Relaxed structures: Cr3SnP

In Cr3SnP, every Sn atom was replaced by Si, Ga or Pb. Each began in the structure of Cr3SnP, and the atoms and the lattice relaxed within its symmetry.

Cr3PbP (P-421m), held on the lattice of Cr3SnP, spin-polarized, relaxed in PBEsol (VASP) (doubtful):
{"group": "P-42_1m", "cell": {"a": 5.51, "c": 4.82}, "sites": [["Cr", "2b", 0, 0, 0.5], ["Cr", "4e", 0.1511, 0.6511, 0.851], ["P", "2a", 0, 0, 0], ["Pb", "2c", 0, 0.5, 0.364]]}
